HoFe4In6 (I-42m)

The starting structure is that of SmRu4Sn6 (I-42m), with Sm replaced by Ho, Ru replaced by Fe, and Sn replaced by In.

VASP relaxed the atoms and the lattice in PBE, with PBE PAW potentials (Fe_pv, In_d, Ho_3), a 520 eV cutoff, Gaussian smearing of 0.1 eV and 4×4×3 k-points along the computed cell's own vectors. The spins are collinear and spin–orbit coupling is left out, so no moment has an orbital part. An atom's moment is the part within a sphere round it, so the atoms' moments needn't add up to the cell's. In a test, such moments on V to Ni lay typically 0.2 to 0.4 μB from measured ordered moments. In a test, a search of spin orders like the one below ended with antiparallel spins for three in four known antiferromagnets, and with parallel ones for seven in eight ferromagnets.

Computing times, on virtual CPUs of a shared server
Method | k-points | Work | Runs | Total CPU time
PBE (VASP) | 4×4×3 | 1 cell of 22 atoms, relaxed | 8 | 6.1 h
A total includes any relaxation, mostly from another method's geometry, and further runs for band edges, spin states, other properties or references, whose cells and meshes can differ.

The 4f electrons of Ho are frozen in the core, as in Ho³⁺, so no computed moment includes theirs. By Hund's rules the free ion has 10 μB, from spin and orbit together, and a crystal's field can lower that. The PBE formation energy is against the pure elements, each relaxed by the same method, and has no fitted corrections. In a test on known compounds, such values lay typically 0.05 eV per atom from measured enthalpies, and over 0.18 in one case of ten. It doesn't show whether the crystal is stable against other compounds.

The crystal is tetragonal (I-42m). Its 22-atom cell in JSON:
{"lattice_angstrom": [[0.0, 6.8036, 0.0], [-6.8036, 0.0, 0.0], [0.0, 0.0, 9.7873]], "species": ["Fe", "Fe", "Fe", "Fe", "Fe", "Fe", "Fe", "Fe", "In", "In", "In", "In", "In", "In", "In", "In", "In", "In", "In", "In", "Ho", "Ho"], "fractional": [[0.853, 0.853, 0.562], [0.147, 0.147, 0.562], [0.147, 0.853, 0.438], [0.353, 0.647, 0.938], [0.353, 0.353, 0.062], [0.647, 0.647, 0.062], [0.647, 0.353, 0.938], [0.853, 0.147, 0.438], [0.5, 0.0, 0.0], [0.1886, 0.1886, 0.2782], [0.1886, 0.8114, 0.7218], [0.3114, 0.6886, 0.2218], [0.8114, 0.8114, 0.2782], [0.0, 0.5, 0.0], [0.0, 0.5, 0.5], [0.6886, 0.6886, 0.7782], [0.6886, 0.3114, 0.2218], [0.8114, 0.1886, 0.7218], [0.3114, 0.3114, 0.7782], [0.5, 0.0, 0.5], [0.0, 0.0, 0.0], [0.5, 0.5, 0.5]]}

Spin moments in μB, without the 4f electrons of Ho, in the same order of atoms:
PBE: 2.30 2.30 2.30 −2.30 −2.30 −2.30 −2.30 2.30 0.04 0.02 0.02 −0.02 0.02 0.04 −0.04 −0.02 −0.02 0.02 −0.02 −0.04 0.20 −0.20

Net spin moment of the 22-atom cell, without the 4f electrons of Ho: PBE gives 0.00 μB
Formation energy: PBE gives −0.022 eV/atom
Volume: PBE gives 20.59 Å³ per atom

In PBE the state given has antiparallel spins that cancel, and no gap or one of under 0.1 eV. Its spins started with sizes of 3 μB on Fe. The cell was doubled to hold this order. The crystal was first relaxed from a start with parallel spins, and two other patterns of signs were then tried at that geometry. The lower lay 32 meV per atom of Fe below the first state, so it was relaxed in its turn and is the one given. The first had parallel spins, with a net moment of 16.75 μB for this cell. An order that wasn't tried may lie lower. The relaxation kept the symmetry of the atoms and their starting spins. Any distortions of under 0.02 Å were then averaged out.